Relaxed structures: Zr3RuW2Si3

The outermost plane of Si on both faces of a (010) film of Zr3RuW2Si3 was replaced by C, Ti or Pt. The film has 18 atoms in its cell. They relaxed, at the in-plane lattice that an earlier step gave it.

A (010) film of Zr3RuW2Si3, about 12 Å thick ({10-10} on the underlying hexagonal axes), relaxed in PBE:
18
Lattice="3.4783 0 0 0 7.0076 0 0 0 24.073" pbc="T T F"
Zr 1.739 2.146 6.679
Si 0 6.979 6.919
W 0 4.428 7.481
Ru 0 1.711 8.941
Si 1.739 3.436 9.017
Zr 1.739 6.318 8.992
W 0 4.389 10.513
Si 0 0.017 11.001
Zr 1.739 2.111 11.479
Zr 1.739 5.615 12.594
Si 0 3.521 13.072
W 0 0.885 13.56
Zr 1.739 2.814 15.081
Ru 0 5.215 15.132
Si 1.739 6.94 15.056
W 0 0.924 16.592
Si 0 3.475 17.154
Zr 1.739 5.649 17.394

A (010) film of Zr3RuW2Si3, about 12 Å thick ({10-10} on the underlying hexagonal axes), with C for the outermost Si, relaxed in PBE:
18
Lattice="3.4783 0 0 0 7.0076 0 0 0 23.7144" pbc="T T F"
Zr 1.739 1.427 6.735
W 0 4.838 7.301
C 0 6.905 7.333
Si 1.739 3.536 8.649
Ru 0 1.745 8.713
Zr 1.739 6.382 8.955
W 0 4.423 10.28
Si 0 0.083 10.924
Zr 1.739 2.196 11.233
Zr 1.739 5.7 12.482
Si 0 3.587 12.79
W 0 0.919 13.435
Zr 1.739 2.878 14.76
Ru 0 5.249 15.001
Si 1.739 0.032 15.065
W 0 1.334 16.413
C 0 3.402 16.381
Zr 1.739 4.931 16.98

A (010) film of Zr3RuW2Si3, about 12 Å thick ({10-10} on the underlying hexagonal axes), with Ti for the outermost Si, relaxed in PBE:
18
Lattice="3.4783 0 0 0 7.0076 0 0 0 23.7144" pbc="T T F"
Ti 0 6.699 6.295
Zr 1.739 2.107 6.558
W 0 4.406 7.272
Ru 0 1.74 8.765
Zr 1.739 6.383 8.753
Si 1.739 3.489 8.879
W 0 4.456 10.353
Si 0 0.08 10.796
Zr 1.739 2.175 11.327
Zr 1.739 5.679 12.387
Si 0 3.584 12.918
W 0 0.952 13.362
Si 1.739 6.992 14.836
Ru 0 5.244 14.95
Zr 1.739 2.879 14.961
W 0 0.902 16.443
Zr 1.739 5.611 17.156
Ti 0 3.196 17.419

A (010) film of Zr3RuW2Si3, about 12 Å thick ({10-10} on the underlying hexagonal axes), with Pt for the outermost Si, relaxed in PBE:
18
Lattice="3.4783 0 0 0 7.0076 0 0 0 23.7144" pbc="T T F"
Zr 1.739 2.107 6.558
Pt 0 6.95 6.619
W 0 4.382 7.263
Ru 0 1.733 8.82
Zr 1.739 6.319 8.783
Si 1.739 3.457 8.852
W 0 4.417 10.334
Si 0 0.038 10.818
Zr 1.739 2.132 11.311
Zr 1.739 5.636 12.404
Si 0 3.542 12.896
W 0 0.913 13.38
Zr 1.739 2.815 14.931
Ru 0 5.237 14.894
Si 1.739 6.961 14.862
W 0 0.878 16.452
Pt 0 3.446 17.095
Zr 1.739 5.611 17.157
